Monoclinic Ca2ICl3 from first principles

This crystal was derived from CaI2 (C2/m) by replacing 75% of the I by Cl in an ordered pattern.

We optimised the atoms and lattice with plane-wave r2SCAN+D3(BJ) in our DFT code, keeping the symmetry. For comparison we relaxed it with the hybrid HSE06+D3(BJ) (our DFT code) and rVV10 (our DFT code).

Computing times, on virtual CPUs of a shared AMD EPYC server
Method | k-points | One run
r2SCAN+D3(BJ) (our DFT code) | 6×4×6 | 3.3 min on 1 CPU
rVV10 (our DFT code) | 6×4×6 | 1.8 min on 1 CPU
r2SCAN+rVV10 (our DFT code) | 6×4×6 | 70 s on 2 CPUs
DD-RSH-CAM (VASP) | 3×2×3 | not given
HSE06+D3(BJ) (our DFT code) | 4×2×4 | 1.7 min on 2 CPUs
One run is the wall time to compute the 12-atom cell from scratch, at fixed geometry with those k-points, plus any analysis of its bands, orbitals and charges, which differs between methods. One run of DD-RSH-CAM (VASP) leaves out the run for its permittivity. Semilocal runs correct the energies, forces and stresses of HSE06+D3(BJ) (our DFT code) for a coarse k-mesh, and a single run's time leaves them out.

Spin-orbit coupling is left out of the properties listed below, though the crystal holds I. The formation energy's elemental references include the I2 molecule. HSE06+D3(BJ) (our DFT code): In tests on layered crystals, this functional made a layer's own lattice about 1% too small, and put the layers about 3% too close. The HSE06+D3(BJ) k-mesh is coarse, which can put its gap about 0.05 eV off.

Property | r2SCAN+D3(BJ) | HSE06+D3(BJ) | rVV10
Band gap (eV) | 4.55 | 5.27 | 3.85
Formation energy (eV/atom) | −2.601 | −2.540 | −2.454
Volume per atom (Å³) | 31.64 | 30.30 | 31.40
Bulk modulus (GPa) | n/a | 18 | 17
Shear modulus (GPa) | n/a | 9 | 9

In r2SCAN+D3(BJ) the gap is indirect; the valence edge is mainly I p; the conduction edge is mainly Ca d. The hybrid DD-RSH-CAM in the program VASP disagrees on the band gap, giving 7.16 eV.

At 0 K, r2SCAN+D3(BJ) finds no imaginary vibration at the zone centre. Its r2SCAN+D3(BJ) energy of mixing from CaI2 and CaCl2 in the R-3m structure is +16 meV/atom.

The crystal is monoclinic (Cm). Its primitive cell in POSCAR format:
Ca2ICl3
1.0
0 4.1941 0
-7.2197 0 0.037
1.3269 -2.097 12.5305
Ca Cl I
4 6 2
Direct
0.0051 0.0001 0.0102
0.5049 0.5127 0.0098
0.2534 0.7523 0.5068
0.7539 0.241 0.5078
0.1991 0.0626 0.3983
0.3056 0.4367 0.6112
0.807 0.9257 0.614
0.9503 0.6535 0.9007
0.0556 0.3527 0.1112
0.5594 0.8647 0.1188
0.6771 0.5526 0.3543
0.4285 0.1455 0.857